Relaxed structures: PdAuBi4

Films of PdAuBi4 were cut with (001) or (010) faces. Each has the bulk's composition, and bare surfaces. The in-plane lattice was held at the bulk's, and all atoms relaxed.

The (001) surface of PdAuBi4 (P21/c), 10.2 Å film, relaxed in r2SCAN:
18
Lattice="6.8756 0 0 0 6.8699 0 0 0 21.6544" pbc="T T F"
Bi 0.966 1.378 6.752
Bi 2.395 4.955 6.781
Au 3.39 2.484 7.668
Bi 6.003 3.426 8.145
Pd 0.186 5.946 8.114
Bi 4.451 6.816 8.135
Bi 0.936 0.972 10.034
Bi 2.395 4.391 9.951
Au 3.441 0 10.827
Pd 0.003 3.435 10.827
Bi 5.946 5.898 11.621
Bi 4.487 2.479 11.704
Bi 2.432 0.054 13.519
Pd 6.697 0.924 13.541
Bi 0.879 3.444 13.509
Au 3.492 4.386 13.986
Bi 4.487 1.915 14.874
Bi 5.917 5.492 14.902

The (001) surface of PdAuBi4 (P21/c), 10.2 Å film, relaxed in PBEsol:
18
Lattice="6.8147 0 0 0 6.8074 0 0 0 21.6544" pbc="T T F"
Bi 0.839 1.103 6.814
Bi 2.243 4.782 6.8
Au 3.192 2.305 7.772
Bi 4.406 6.607 8.131
Bi 5.825 3.217 8.189
Pd 0.175 5.663 8.431
Bi 2.378 4.344 9.929
Bi 0.956 0.986 10.055
Au 3.411 0 10.827
Pd 0.003 3.404 10.827
Bi 5.866 5.822 11.6
Bi 4.443 2.463 11.725
Pd 6.647 1.145 13.223
Bi 2.415 0.2 13.524
Bi 0.997 3.59 13.465
Au 3.629 4.503 13.883
Bi 5.982 5.704 14.84
Bi 4.579 2.025 14.854

The (010) surface of PdAuBi4 (P21/c), 10.2 Å film, relaxed in PBEsol:
18
Lattice="6.8075 0.0001 0 -0.0022 6.8147 0 0 0 21.6442" pbc="T T F"
Bi 4.496 2.014 6.785
Bi 5.931 5.685 6.789
Au 3.602 4.498 7.791
Bi 0.971 3.577 8.107
Bi 2.402 0.18 8.204
Pd 6.622 1.13 8.313
Bi 4.359 2.387 9.912
Bi 5.784 5.918 10.028
Pd 3.404 0 10.822
Au -0.001 3.407 10.822
Bi 1.022 0.897 11.616
Bi 2.446 4.427 11.733
Pd 0.184 5.685 13.331
Bi 4.403 6.635 13.44
Bi 5.834 3.238 13.537
Au 3.203 2.317 13.853
Bi 0.874 1.129 14.855
Bi 2.309 4.801 14.859
